Relaxed structures: TaAl

In TaAl, every Ta atom was replaced by Nb, Mo or W. Each began in the structure of TaAl, and the atoms and the lattice relaxed within its symmetry.

TaAl (P63/mmc), relaxed in optB88-vdW (VASP):
{"group": "P6_3/mmc", "cell": {"a": 2.94, "c": 9.223}, "sites": [["Al", "2c", "1/3", "2/3", 0.25], ["Ta", "2a", 0, 0, 0]]}

TaAl (P63/mmc), relaxed in vdW-DF2 (VASP):
{"group": "P6_3/mmc", "cell": {"a": 2.989, "c": 9.31}, "sites": [["Al", "2c", "1/3", "2/3", 0.25], ["Ta", "2a", 0, 0, 0]]}

TaAl (P63/mmc), relaxed in SCAN (VASP):
{"group": "P6_3/mmc", "cell": {"a": 2.899, "c": 9.206}, "sites": [["Al", "2c", "1/3", "2/3", 0.25], ["Ta", "2a", 0, 0, 0]]}

TaAl (P63/mmc), relaxed in HSE06 (our DFT code):
{"group": "P6_3/mmc", "cell": {"a": 2.927, "c": 9.203}, "sites": [["Al", "2c", "1/3", "2/3", 0.25], ["Ta", "2a", 0, 0, 0]]}

NbAl (P63/mmc), relaxed in optB88-vdW (VASP):
{"group": "P6_3/mmc", "cell": {"a": 2.955, "c": 9.254}, "sites": [["Al", "2c", "1/3", "2/3", 0.25], ["Nb", "2a", 0, 0, 0]]}

NbAl (P63/mmc), relaxed in vdW-DF2 (VASP):
{"group": "P6_3/mmc", "cell": {"a": 2.997, "c": 9.339}, "sites": [["Al", "2c", "1/3", "2/3", 0.25], ["Nb", "2a", 0, 0, 0]]}

NbAl (P63/mmc), relaxed in SCAN (VASP):
{"group": "P6_3/mmc", "cell": {"a": 2.938, "c": 9.235}, "sites": [["Al", "2c", "1/3", "2/3", 0.25], ["Nb", "2a", 0, 0, 0]]}

NbAl (P63/mmc), relaxed in HSE06 (our DFT code):
{"group": "P6_3/mmc", "cell": {"a": 2.933, "c": 9.236}, "sites": [["Al", "2c", "1/3", "2/3", 0.25], ["Nb", "2a", 0, 0, 0]]}

MoAl (P63/mmc), unstable to distortion according to a learned potential, relaxed in optB88-vdW (VASP):
{"group": "P6_3/mmc", "cell": {"a": 2.853, "c": 8.855}, "sites": [["Al", "2c", "1/3", "2/3", 0.25], ["Mo", "2a", 0, 0, 0]]}

MoAl (P63/mmc), unstable to distortion according to a learned potential, relaxed in SCAN (VASP):
{"group": "P6_3/mmc", "cell": {"a": 2.829, "c": 8.829}, "sites": [["Al", "2c", "1/3", "2/3", 0.25], ["Mo", "2a", 0, 0, 0]]}

MoAl (P63/mmc), unstable to distortion according to a learned potential, relaxed in HSE06 (our DFT code):
{"group": "P6_3/mmc", "cell": {"a": 2.826, "c": 8.823}, "sites": [["Al", "2c", "1/3", "2/3", 0.25], ["Mo", "2a", 0, 0, 0]]}

WAl (P63/mmc), relaxed in r2SCAN (our DFT code):
{"group": "P6_3/mmc", "cell": {"a": 2.832, "c": 8.879}, "sites": [["Al", "2c", "1/3", "2/3", 0.25], ["W", "2a", 0, 0, 0]]}

WAl (P63/mmc), relaxed in PBEsol (our DFT code):
{"group": "P6_3/mmc", "cell": {"a": 2.827, "c": 8.834}, "sites": [["Al", "2c", "1/3", "2/3", 0.25], ["W", "2a", 0, 0, 0]]}

WAl (P63/mmc), relaxed in optB88-vdW (VASP):
{"group": "P6_3/mmc", "cell": {"a": 2.852, "c": 8.868}, "sites": [["Al", "2c", "1/3", "2/3", 0.25], ["W", "2a", 0, 0, 0]]}

WAl (P63/mmc), relaxed in SCAN (VASP):
{"group": "P6_3/mmc", "cell": {"a": 2.808, "c": 8.851}, "sites": [["Al", "2c", "1/3", "2/3", 0.25], ["W", "2a", 0, 0, 0]]}

WAl (P63/mmc), relaxed in HSE06 (our DFT code):
{"group": "P6_3/mmc", "cell": {"a": 2.831, "c": 8.846}, "sites": [["Al", "2c", "1/3", "2/3", 0.25], ["W", "2a", 0, 0, 0]]}

WAl (P63/mmc), held on the lattice of TaAl, relaxed in r2SCAN (our DFT code):
{"group": "P6_3/mmc", "cell": {"a": 2.923, "c": 9.216}, "sites": [["Al", "2c", "1/3", "2/3", 0.25], ["W", "2a", 0, 0, 0]]}

WAl (P63/mmc), held on the lattice of TaAl, relaxed in PBEsol (our DFT code):
{"group": "P6_3/mmc", "cell": {"a": 2.912, "c": 9.176}, "sites": [["Al", "2c", "1/3", "2/3", 0.25], ["W", "2a", 0, 0, 0]]}

WAl (P63/mmc), held on the lattice of TaAl, relaxed in optB88-vdW (VASP):
{"group": "P6_3/mmc", "cell": {"a": 2.94, "c": 9.223}, "sites": [["Al", "2c", "1/3", "2/3", 0.25], ["W", "2a", 0, 0, 0]]}

WAl (P63/mmc), held on the lattice of TaAl, relaxed in SCAN (VASP):
{"group": "P6_3/mmc", "cell": {"a": 2.899, "c": 9.206}, "sites": [["Al", "2c", "1/3", "2/3", 0.25], ["W", "2a", 0, 0, 0]]}

WAl (P63/mmc), held on the lattice of TaAl, relaxed in HSE06 (our DFT code):
{"group": "P6_3/mmc", "cell": {"a": 2.927, "c": 9.203}, "sites": [["Al", "2c", "1/3", "2/3", 0.25], ["W", "2a", 0, 0, 0]]}
